Cs2AgTlCl5F (I4mm)

This crystal was built from Cs2AgTlF6 (Fm-3m) by replacing 83.3% of the F by Cl in an ordered pattern.

r2SCAN: meta-GGA DFT (our DFT code), gave the structure
G0W0@HSE06: many-body GW (VASP), at the r2SCAN geometry
PBEsol: plane-wave DFT (our DFT code), relaxed for itself
SevenNet-l3i5+D3(BJ): machine-learned potential, relaxed for itself

Computing times, on virtual CPUs of a shared Intel Xeon server
Method | k-points | One run
r2SCAN (our DFT code) | 5×5×5 | 4 min on 1 CPU
PBEsol (our DFT code) | 5×5×5 | 1.7 min on 1 CPU
r2SCAN+SOC (our DFT code) | 5×5×5 | 4.9 min on 4 CPUs
HSE06 (VASP) | 3×3×3 | not given
r2SCANh (our DFT code) | 3×3×3 | 3.1 min on 2 CPUs
G0W0@HSE06 (VASP) | 2×2×2 | not given
evGW@r2SCAN (VASP) | 2×2×2 | not given
SevenNet-l3i5+D3(BJ) | n/a | 1.1 s on 1 CPU
One run is the wall time to compute the 10-atom cell from scratch, at fixed geometry with those k-points, plus any analysis of its bands, orbitals and charges, which differs between methods. Semilocal runs correct the energies, forces and stresses of r2SCANh (our DFT code) for a coarse k-mesh, and a single run's time leaves them out.

The G0W0@HSE06 gap is rough, as its basis and k-mesh aren't fully converged. Spin-orbit coupling is left out of the properties listed below, though the crystal holds Tl.

Tetragonal, I4mm (No. 107), with a = 7.507 Å, c = 9.947 Å
Cl 8c (0.251, 0.251, 0.494), 2a (0, 0, 0.248)
F 2a (0, 0, 0.770)
Ag 2a (0, 0, 0.525)
Cs 4b (0, 1/2, 0.246)
Tl 2a (0, 0, 0.990)

Tl has 5 Cl at 2.57 to 2.64 and 1 F at 2.19 Å; Ag has 5 Cl at 2.69 to 2.76 and 1 F at 2.43 Å.

At 0 K, r2SCAN finds a vibration that is very soft or unstable.

Band gap (eV): r2SCAN gives 0.36, G0W0@HSE06 gives 1.86, PBEsol gives 0.00
Formation energy (eV/atom): r2SCAN gives −1.612, PBEsol gives −1.413, SevenNet-l3i5+D3(BJ) gives −1.492
Volume per atom (Å³): r2SCAN gives 28.03, PBEsol gives 27.06, SevenNet-l3i5+D3(BJ) gives 28.27
Harmonic-mean electron mass (m_e): r2SCAN gives 0.279

In r2SCAN the gap is direct; the valence edge is mainly Cl p and Ag d; the conduction edge is mainly Tl s and Ag s. evGW@r2SCAN tends to overestimate gaps. The self-consistent evGW@r2SCAN in the program VASP gives a band gap of 1.87 eV.